Relaxed structures: ZrSiC2

In ZrSiC2, one Zr atom in 8 (site 1 of 2) was replaced by Sc, La or Ta. All runs used one cell of 32 atoms, in which the atoms and the lattice relaxed.

Sc substituting for Zr (site 1 of 2) in ZrSiC2 (P3m1), 1 in 8, spin-polarized, relaxed in PBE (VASP):
{"group": "P3m1", "cell": {"a": 6.661, "c": 11.154}, "sites": [["C", "1a", 0, 0, 0.7189], ["C", "1b", "1/3", "2/3", 0.2813], ["C", "1c", "2/3", "1/3", 0.0049], ["C", "1c", "2/3", "1/3", 0.4998], ["C", "3d", 0.1669, 0.3338, 0.4995], ["C", "3d", 0.1679, 0.3358, 0.0041], ["C", "3d", 0.333, 0.1665, 0.2818], ["C", "3d", 0.5, 0, 0.7203], ["Sc", "1a", 0, 0, 0.9233], ["Si", "1b", "1/3", "2/3", 0.4479], ["Si", "1c", "2/3", "1/3", 0.6729], ["Si", "3d", 0.1657, 0.3313, 0.6731], ["Si", "3d", 0.3333, 0.1667, 0.4485], ["Zr", "1c", "2/3", "1/3", 0.2013], ["Zr", "3d", 0.0013, 0.5006, 0.9253], ["Zr", "3d", 0.1666, 0.3331, 0.2]]}

La substituting for Zr (site 1 of 2) in ZrSiC2 (P3m1), 1 in 8, spin-polarized, relaxed in PBE (VASP):
{"group": "P3m1", "cell": {"a": 6.71, "c": 11.306}, "sites": [["C", "1a", 0, 0, 0.6928], ["C", "1b", "1/3", "2/3", 0.2832], ["C", "1c", "2/3", "1/3", 0.0049], ["C", "1c", "2/3", "1/3", 0.5016], ["C", "3d", 0.0016, 0.5008, 0.7221], ["C", "3d", 0.1674, 0.3349, 0.4974], ["C", "3d", 0.1737, 0.3474, 0.0127], ["C", "3d", 0.3364, 0.1682, 0.2828], ["La", "1a", 0, 0, 0.9086], ["Si", "1b", "1/3", "2/3", 0.4454], ["Si", "1c", "2/3", "1/3", 0.6726], ["Si", "3d", 0.1723, 0.3445, 0.667], ["Si", "3d", 0.3355, 0.1677, 0.4467], ["Zr", "1c", "2/3", "1/3", 0.2016], ["Zr", "3d", 0.0028, 0.5014, 0.9314], ["Zr", "3d", 0.167, 0.334, 0.2057]]}

Ta substituting for Zr (site 1 of 2) in ZrSiC2 (P3m1), 1 in 8, spin-polarized, relaxed in PBE (VASP):
{"group": "P3m1", "cell": {"a": 6.66, "c": 11.114}, "sites": [["C", "1a", 0, 0, 0.7292], ["C", "1b", "1/3", "2/3", 0.281], ["C", "1c", "2/3", "1/3", 0.0037], ["C", "1c", "2/3", "1/3", 0.4989], ["C", "3d", 0.1607, 0.3214, 0.9984], ["C", "3d", 0.1659, 0.3318, 0.5011], ["C", "3d", 0.331, 0.1655, 0.2811], ["C", "3d", 0.5003, 0.0006, 0.7209], ["Si", "1b", "1/3", "2/3", 0.4488], ["Si", "1c", "2/3", "1/3", 0.6722], ["Si", "3d", 0.1672, 0.3345, 0.6745], ["Si", "3d", 0.3326, 0.1663, 0.4482], ["Ta", "1a", 0, 0, 0.9267], ["Zr", "1c", "2/3", "1/3", 0.203], ["Zr", "3d", 0.1665, 0.3331, 0.2001], ["Zr", "3d", 0.5013, 0.0025, 0.9239]]}
